Relaxed structures: Sn5Ge11

One point defect at a time was put into Sn5Ge11: Sn vacancy (site 2 of 3); Sn vacancy (site 3 of 3). The perfect cell has 32 atoms. Its lattice was held, and the atoms relaxed.

Sn5Ge11 (P-4m2), relaxed in r2SCAN:
{"group": "P-4m2", "cell": {"a": 4.22, "c": 23.87}, "sites": [["Ge", "1b", 0.5, 0.5, 0], ["Ge", "2e", 0, 0, 0.1313], ["Ge", "2f", 0.5, 0.5, 0.246], ["Ge", "2g", 0, 0.5, 0.3031], ["Ge", "2g", 0, 0.5, 0.5656], ["Ge", "2g", 0, 0.5, 0.8116], ["Sn", "1c", 0.5, 0.5, 0.5], ["Sn", "2e", 0, 0, 0.369], ["Sn", "2g", 0, 0.5, 0.0654]]}

Sn5Ge11 (P-4m2), relaxed in PBEsol:
{"group": "P-4m2", "cell": {"a": 4.22, "c": 23.789}, "sites": [["Ge", "1b", 0.5, 0.5, 0], ["Ge", "2e", 0, 0, 0.1315], ["Ge", "2f", 0.5, 0.5, 0.2459], ["Ge", "2g", 0, 0.5, 0.3028], ["Ge", "2g", 0, 0.5, 0.5657], ["Ge", "2g", 0, 0.5, 0.8116], ["Sn", "1c", 0.5, 0.5, 0.5], ["Sn", "2e", 0, 0, 0.3689], ["Sn", "2g", 0, 0.5, 0.0655]]}

Sn5Ge11 (P-4m2), relaxed in r2SCAN+D3(BJ)-ATM:
{"group": "P-4m2", "cell": {"a": 4.204, "c": 23.789}, "sites": [["Ge", "1b", 0.5, 0.5, 0], ["Ge", "2e", 0, 0, 0.1314], ["Ge", "2f", 0.5, 0.5, 0.246], ["Ge", "2g", 0, 0.5, 0.303], ["Ge", "2g", 0, 0.5, 0.5656], ["Ge", "2g", 0, 0.5, 0.8116], ["Sn", "1c", 0.5, 0.5, 0.5], ["Sn", "2e", 0, 0, 0.369], ["Sn", "2g", 0, 0.5, 0.0654]]}

A neutral Sn vacancy (site 2 of 3) in Sn5Ge11 (P-4m2), 32-atom cell, spin-polarized, relaxed in r2SCAN:
{"group": "I-42m", "cell": {"a": 5.968, "c": 47.74}, "sites": [["Ge", "4e", 0, 0, 0.1231], ["Ge", "4e", 0, 0, 0.2499], ["Ge", "4e", 0, 0, 0.3756], ["Ge", "8h", 0, 0.5, 0.1826], ["Ge", "8i", 0.2201, 0.2201, 0.0268], ["Ge", "8i", 0.2445, 0.2445, 0.4053], ["Ge", "8i", 0.2483, 0.2483, 0.1534], ["Sn", "2b", 0, 0, 0.5], ["Sn", "8h", 0, 0.5, 0.0605], ["Sn", "8i", 0.2493, 0.2493, 0.2835]]}

A neutral Sn vacancy (site 2 of 3) in Sn5Ge11 (P-4m2), 32-atom cell, spin-polarized, relaxed in PBEsol:
{"group": "I-42m", "cell": {"a": 5.968, "c": 47.579}, "sites": [["Ge", "4e", 0, 0, 0.121], ["Ge", "4e", 0, 0, 0.2498], ["Ge", "4e", 0, 0, 0.3772], ["Ge", "8h", 0, 0.5, 0.1816], ["Ge", "8i", 0.1901, 0.1901, 0.0231], ["Ge", "8i", 0.2434, 0.2434, 0.4075], ["Ge", "8i", 0.2477, 0.2477, 0.152], ["Sn", "2b", 0, 0, 0.5], ["Sn", "8h", 0, 0.5, 0.0578], ["Sn", "8i", 0.2489, 0.2489, 0.284]]}

A neutral Sn vacancy (site 2 of 3) in Sn5Ge11 (P-4m2), 32-atom cell, spin-polarized, relaxed in r2SCAN+D3(BJ)-ATM:
{"group": "I-42m", "cell": {"a": 5.945, "c": 47.578}, "sites": [["Ge", "4e", 0, 0, 0.1225], ["Ge", "4e", 0, 0, 0.2498], ["Ge", "4e", 0, 0, 0.376], ["Ge", "8h", 0, 0.5, 0.1823], ["Ge", "8i", 0.2142, 0.2142, 0.0257], ["Ge", "8i", 0.2439, 0.2439, 0.406], ["Ge", "8i", 0.2482, 0.2482, 0.153], ["Sn", "2b", 0, 0, 0.5], ["Sn", "8h", 0, 0.5, 0.0597], ["Sn", "8i", 0.2492, 0.2492, 0.2837]]}

A neutral Sn vacancy (site 3 of 3) in Sn5Ge11 (P-4m2), 32-atom cell, relaxed in r2SCAN:
31
Lattice="-4.2197 4.2197 0 -4.2197 -4.2197 0 4.2197 0 23.8698" pbc="T T T"
Sn -2.123 0.372 0.923
Ge -6.342 0.542 1.821
Ge -4.165 0.139 2.836
Ge -0.08 0.139 2.836
Ge -4.223 -1.981 4.262
Ge -4.242 2.239 4.262
Ge -2.123 -2.04 5.676
Ge -2.123 2.194 5.676
Ge -6.343 0.058 7.078
Ge -2.123 0.061 7.069
Sn -4.228 -0.007 8.687
Sn -0.017 -0.007 8.687
Ge -4.232 -2.134 10.288
Ge -4.233 2.086 10.288
Sn -2.123 -2.205 11.887
Sn -2.123 2.019 11.884
Ge -2.123 -0.107 13.489
Ge 2.097 -0.113 13.496
Sn -4.228 -0.183 15.085
Sn -0.017 -0.183 15.085
Ge -0.025 -2.31 16.704
Ge -0.001 1.909 16.704
Ge -2.123 -2.371 18.126
Ge -2.123 1.87 18.07
Ge 2.097 -0.315 19.543
Ge -2.123 -0.231 19.483
Ge -4.189 -0.313 20.914
Ge -0.057 -0.313 20.914
Sn -0.257 -2.453 22.556
Sn 0.231 1.767 22.556
Ge -2.123 2.037 23.82

A neutral Sn vacancy (site 3 of 3) in Sn5Ge11 (P-4m2), 32-atom cell, relaxed in PBEsol:
31
Lattice="-4.22 4.22 0 -4.22 -4.22 0 4.22 0 23.7895" pbc="T T T"
Sn -2.123 0.38 0.901
Ge -6.343 0.637 1.861
Ge -4.148 0.133 2.813
Ge -0.097 0.133 2.813
Ge -4.223 -1.988 4.234
Ge -4.243 2.232 4.234
Ge -2.123 -2.044 5.644
Ge -2.123 2.197 5.647
Ge -6.343 0.058 7.046
Ge -2.123 0.061 7.03
Sn -4.226 -0.011 8.649
Sn -0.019 -0.011 8.649
Ge -4.232 -2.137 10.249
Ge -4.234 2.083 10.249
Sn -2.123 -2.214 11.846
Sn -2.123 2.012 11.84
Ge -2.123 -0.113 13.446
Ge 2.097 -0.122 13.456
Sn -4.228 -0.192 15.039
Sn -0.018 -0.192 15.039
Ge -0.029 -2.319 16.659
Ge 0.003 1.901 16.659
Ge -2.123 1.867 18.013
Ge -2.123 -2.38 18.083
Ge -2.123 -0.231 19.426
Ge 2.097 -0.326 19.493
Ge -4.189 -0.312 20.855
Ge -0.057 -0.312 20.855
Sn -0.292 -2.451 22.493
Sn 0.266 1.769 22.493
Ge -2.123 2.057 23.706

A neutral Sn vacancy (site 3 of 3) in Sn5Ge11 (P-4m2), 32-atom cell, relaxed in r2SCAN+D3(BJ)-ATM:
31
Lattice="-4.2036 4.2036 0 -4.2036 -4.2036 0 4.2036 0 23.7888" pbc="T T T"
Sn -2.115 0.371 0.921
Ge -6.318 0.504 1.789
Ge -4.15 0.125 2.819
Ge -0.079 0.125 2.819
Ge -4.205 -1.985 4.241
Ge -4.228 2.219 4.241
Ge -2.115 2.178 5.65
Ge -2.115 -2.04 5.654
Ge -2.115 0.055 7.041
Ge -6.318 0.051 7.051
Sn -4.212 -0.01 8.655
Sn -0.017 -0.01 8.655
Ge -4.215 -2.127 10.252
Ge -4.218 2.076 10.252
Sn -2.115 -2.196 11.848
Sn -2.115 2.012 11.843
Ge -2.115 -0.104 13.445
Ge 2.089 -0.111 13.452
Sn -4.212 -0.178 15.037
Sn -0.017 -0.178 15.037
Ge -0.026 -2.296 16.652
Ge 0.001 1.908 16.652
Ge -2.115 1.871 18.011
Ge -2.115 -2.354 18.072
Ge -2.115 -0.218 19.423
Ge 2.089 -0.308 19.483
Ge -4.173 -0.298 20.85
Ge -0.056 -0.298 20.85
Sn -0.267 -2.428 22.49
Sn 0.241 1.776 22.49
Ge -2.115 2.031 23.737
